Relaxed structures: Ni3Sn

The amount of Ir in Ni3Sn was varied, by putting it in place of one Ni atom in cells of 32, 16 and 8 atoms. In each cell the atoms and the lattice relaxed.

Ni3Sn (Pm-3m), relaxed in AM05 (VASP):
{"group": "Pm-3m", "cell": {"a": 3.673}, "sites": [["Ni", "3c", 0, 0.5, 0.5], ["Sn", "1a", 0, 0, 0]]}

Ir substituting for Ni in Ni3Sn (Pm-3m), 4.17% Ir, relaxed in r2SCAN (our DFT code):
{"group": "P4/mmm", "cell": {"a": 7.411, "c": 7.4}, "sites": [["Ir", "1a", 0, 0, 0], ["Ni", "1b", 0, 0, 0.5], ["Ni", "1c", 0.5, 0.5, 0], ["Ni", "1d", 0.5, 0.5, 0.5], ["Ni", "2e", 0, 0.5, 0.5], ["Ni", "2f", 0, 0.5, 0], ["Ni", "8s", 0, 0.2534, 0.2528], ["Ni", "8t", 0.25, 0.5, 0.2511], ["Sn", "4j", 0.254, 0.254, 0], ["Sn", "4k", 0.2504, 0.2504, 0.5]]}

Ir substituting for Ni in Ni3Sn (Pm-3m), 4.17% Ir, relaxed in PBEsol (our DFT code):
{"group": "P4/mmm", "cell": {"a": 7.389, "c": 7.375}, "sites": [["Ir", "1a", 0, 0, 0], ["Ni", "1b", 0, 0, 0.5], ["Ni", "1c", 0.5, 0.5, 0], ["Ni", "1d", 0.5, 0.5, 0.5], ["Ni", "2e", 0, 0.5, 0.5], ["Ni", "2f", 0, 0.5, 0], ["Ni", "8s", 0, 0.2532, 0.2525], ["Ni", "8t", 0.2499, 0.5, 0.2513], ["Sn", "4j", 0.2542, 0.2542, 0], ["Sn", "4k", 0.2502, 0.2502, 0.5]]}

Ir substituting for Ni in Ni3Sn (Pm-3m), 4.17% Ir, relaxed in r2SCAN+SOC (our DFT code):
{"group": "P4/mmm", "cell": {"a": 7.41, "c": 7.399}, "sites": [["Ir", "1a", 0, 0, 0], ["Ni", "1b", 0, 0, 0.5], ["Ni", "1c", 0.5, 0.5, 0], ["Ni", "1d", 0.5, 0.5, 0.5], ["Ni", "2e", 0, 0.5, 0.5], ["Ni", "2f", 0, 0.5, 0], ["Ni", "8s", 0, 0.2533, 0.2524], ["Ni", "8t", 0.25, 0.5, 0.2512], ["Sn", "4j", 0.2543, 0.2543, 0], ["Sn", "4k", 0.2502, 0.2502, 0.5]]}

Ir substituting for Ni in Ni3Sn (Pm-3m), 4.17% Ir, relaxed in HSE06 (our DFT code):
{"group": "P4/mmm", "cell": {"a": 7.397, "c": 7.397}, "sites": [["Ir", "1a", 0, 0, 0], ["Ni", "1b", 0, 0, 0.5], ["Ni", "1c", 0.5, 0.5, 0], ["Ni", "1d", 0.5, 0.5, 0.5], ["Ni", "2e", 0, 0.5, 0.5], ["Ni", "2f", 0, 0.5, 0], ["Ni", "8s", 0, 0.2526, 0.2534], ["Ni", "8t", 0.2498, 0.5, 0.2507], ["Sn", "4j", 0.2539, 0.2539, 0], ["Sn", "4k", 0.2509, 0.2509, 0.5]]}

Ir substituting for Ni in Ni3Sn (Pm-3m), 8.33% Ir, relaxed in r2SCAN (our DFT code):
{"group": "I4/mmm", "cell": {"a": 7.442, "c": 7.423}, "sites": [["Ir", "2a", 0, 0, 0], ["Ni", "2b", 0, 0, 0.5], ["Ni", "4c", 0, 0.5, 0], ["Ni", "16n", 0, 0.2533, 0.2519], ["Sn", "8h", 0.2465, 0.2465, 0.5]]}

Ir substituting for Ni in Ni3Sn (Pm-3m), 8.33% Ir, relaxed in PBEsol (our DFT code):
{"group": "I4/mmm", "cell": {"a": 7.421, "c": 7.395}, "sites": [["Ir", "2a", 0, 0, 0], ["Ni", "2b", 0, 0, 0.5], ["Ni", "4c", 0, 0.5, 0], ["Ni", "16n", 0, 0.2533, 0.2513], ["Sn", "8h", 0.2461, 0.2461, 0.5]]}

Ir substituting for Ni in Ni3Sn (Pm-3m), 8.33% Ir, relaxed in r2SCAN+SOC (our DFT code):
{"group": "I4/mmm", "cell": {"a": 7.441, "c": 7.422}, "sites": [["Ir", "2a", 0, 0, 0], ["Ni", "2b", 0, 0, 0.5], ["Ni", "4c", 0, 0.5, 0], ["Ni", "16n", 0, 0.2533, 0.2512], ["Sn", "8h", 0.246, 0.246, 0.5]]}

Ir substituting for Ni in Ni3Sn (Pm-3m), 8.33% Ir, relaxed in HSE06 (our DFT code):
{"group": "I4/mmm", "cell": {"a": 7.427, "c": 7.422}, "sites": [["Ir", "2a", 0, 0, 0], ["Ni", "2b", 0, 0, 0.5], ["Ni", "4c", 0, 0.5, 0], ["Ni", "16n", 0, 0.2526, 0.2527], ["Sn", "8h", 0.247, 0.247, 0.5]]}

Ir substituting for Ni in Ni3Sn (Pm-3m), 16.7% Ir, relaxed in r2SCAN (our DFT code):
{"group": "I4/mmm", "cell": {"a": 5.31, "c": 7.476}, "sites": [["Ir", "2b", 0, 0, 0.5], ["Ni", "2a", 0, 0, 0], ["Ni", "8f", 0.25, 0.25, 0.25], ["Sn", "4c", 0, 0.5, 0]]}

Ir substituting for Ni in Ni3Sn (Pm-3m), 16.7% Ir, relaxed in PBEsol (our DFT code):
{"group": "I4/mmm", "cell": {"a": 5.298, "c": 7.435}, "sites": [["Ir", "2b", 0, 0, 0.5], ["Ni", "2a", 0, 0, 0], ["Ni", "8f", 0.25, 0.25, 0.25], ["Sn", "4c", 0, 0.5, 0]]}

Ir substituting for Ni in Ni3Sn (Pm-3m), 16.7% Ir, relaxed in AM05 (VASP):
{"group": "I4/mmm", "cell": {"a": 5.291, "c": 7.426}, "sites": [["Ir", "2b", 0, 0, 0.5], ["Ni", "2a", 0, 0, 0], ["Ni", "8f", 0.25, 0.25, 0.25], ["Sn", "4c", 0, 0.5, 0]]}

Ir substituting for Ni in Ni3Sn (Pm-3m), 16.7% Ir, relaxed in r2SCAN+SOC (our DFT code):
{"group": "I4/mmm", "cell": {"a": 5.311, "c": 7.473}, "sites": [["Ir", "2b", 0, 0, 0.5], ["Ni", "2a", 0, 0, 0], ["Ni", "8f", 0.25, 0.25, 0.25], ["Sn", "4c", 0, 0.5, 0]]}

Ir substituting for Ni in Ni3Sn (Pm-3m), 16.7% Ir, relaxed in HSE06 (our DFT code):
{"group": "I4/mmm", "cell": {"a": 5.285, "c": 7.516}, "sites": [["Ir", "2b", 0, 0, 0.5], ["Ni", "2a", 0, 0, 0], ["Ni", "8f", 0.25, 0.25, 0.25], ["Sn", "4c", 0, 0.5, 0]]}
